Magnetic moments of Sr4V2O9 (P63/m)

The starting structure is that of Ba4Ta2O9 (P63/m), with Ta replaced by V, and Ba replaced by Sr.

Method
VASP relaxed the atoms and the lattice in PBE+U, with PBE PAW potentials (O, V_pv, Sr_sv), a 520 eV cutoff, Gaussian smearing of 0.05 eV, U = 3.25 eV on V d and 5×5×2 k-points along the computed cell's own vectors. r2SCAN was run once at that geometry, with no U, from the same starting spins. The spins are collinear and spin–orbit coupling is left out, so no moment has an orbital part. An atom's moment is the part within a sphere round it, so the atoms' moments needn't add up to the cell's.

Computing times, on virtual CPUs of a shared server
Method | k-points | Work | Runs | Total CPU time
PBE+U (VASP) | 5×5×2 | 1 cell of 30 atoms, relaxed | 4 | 3.4 h
r2SCAN (VASP) | 5×5×2 | 1 cell of 30 atoms, fixed geometry | 1 | 1.9 h
A total includes any relaxation, mostly from another method's geometry, and further runs for band edges, spin states, other properties or references, whose cells and meshes can differ.

The PBE+U formation energy is against the pure elements, each relaxed by the same method but with no U on V. It includes the fitted corrections of Wang et al. (2021) that the Materials Project uses: −0.687 eV for each O and −1.700 eV for each V. In a test on known compounds, such values lay typically 0.05 eV per atom from measured enthalpies, and over 0.18 in one case of ten. It doesn't show whether the crystal is stable against other compounds.

Results
Property | Method and value
Net spin moment of the 30-atom cell | PBE+U gives 0.00 μB, r2SCAN gives 0.00 μB
Formation energy | PBE+U gives −2.960 eV/atom
Volume | PBE+U gives 14.97 Å³ per atom

In PBE+U the state given has no atom with a moment of 0.1 μB or more, and a gap at the computed k-points. Its spins started with sizes of 3 μB on V. The crystal was first relaxed from a start with parallel spins, and two other patterns of signs were then tried at that geometry. Both ended with much the same moments as the first. An order that wasn't tried may lie lower. The relaxation kept the symmetry of the atoms and their starting spins. Any distortions of under 0.02 Å were then averaged out.

Structure
The crystal is hexagonal, P63/m (No. 176), with a = 5.758 Å, c = 15.640 Å. These and the sites are of the conventional cell, and the computed one has 30 atoms.

Element | Site | Position | Spin moment in PBE+U (μB) | Spin moment in r2SCAN (μB)
O | 6h | 0.4605, 0.0375, 1/4 | 0.00 | 0.00
O | 12i | 0.3580, 0.2520, 0.1061 | 0.00 | 0.00
V | 4f | 2/3, 1/3, 0.1579 | 0.00 | 0.00
Sr | 2a | 0, 0, 1/4 | 0.00 | 0.00
Sr | 4f | 1/3, 2/3, 0.1387 | 0.00 | 0.00
Sr | 2b | 0, 0, 0 | 0.00 | 0.00